Computed properties of HfSc3Ta4Ga4 (I4mm)

HfSc3Ta4Ga4 was built from ScTaGa (P4/nmm) by replacing 25% of the Sc by Hf in an ordered pattern.

How was it computed?
The geometry is from r2SCAN (our DFT code, 500 eV cutoff) under symmetry constraints. Single-point runs followed with WC (GPAW). Values from PBEsol (our DFT code) and the machine-learned potential PET-OMat-S follow a separate relaxation.

Computing times, on virtual CPUs of a shared AMD EPYC server
Method | k-points | One run
r2SCAN (our DFT code) | 6×6×6 | 1.7 min on 1 CPU
PBEsol (our DFT code) | 6×6×6 | 73 s on 1 CPU
WC (GPAW) | 6×6×6 | not given
PET-OMat-S | n/a | under 1 s on 1 CPU
One run is the wall time to compute the 12-atom cell from scratch, at fixed geometry with those k-points, plus any analysis of its bands, orbitals and charges, which differs between methods.

The density of states is a broadened average over interpolated bands, and can be 20% or more from the value at the Fermi level itself.

Where are the atoms?
The crystal is tetragonal (I4mm). Its primitive cell in extended XYZ format, in Å:
12
Lattice="-3.9279 3.9279 0 -3.9279 -3.9279 0 3.9279 0 7.4576" pbc="T T T"
Hf -5.892 0 2.494
Sc -1.964 0 2.565
Sc 0 1.964 4.899
Sc 0 -1.964 4.899
Ga 1.964 0 5.444
Ga -1.964 0 5.462
Ga -3.928 -1.964 2.016
Ga -3.928 1.964 2.016
Ta 0.001 0 0.008
Ta -3.929 0 0.008
Ta -1.964 -1.965 0.008
Ta -1.964 1.965 0.008

What does the calculation predict?
Property | r2SCAN | PBEsol | PET-OMat-S | WC
Formation energy (eV/atom) | −0.429 | −0.380 | −0.363 | n/a
Volume per atom (Å³) | 19.18 | 18.71 | 19.45 | n/a
Bulk modulus (GPa) | n/a | 121 | n/a | n/a
Density of states within 0.4 eV of E_F (states/eV per atom) | 0.64 | 0.76 | n/a | 0.77

It has no band gap in r2SCAN, and the states at the Fermi level are mainly Ta d and Sc d.

What is known of its stability?
At 0 K, r2SCAN finds no imaginary vibration at the zone centre, though PET-OMat-S finds almost no stiffness against one strain.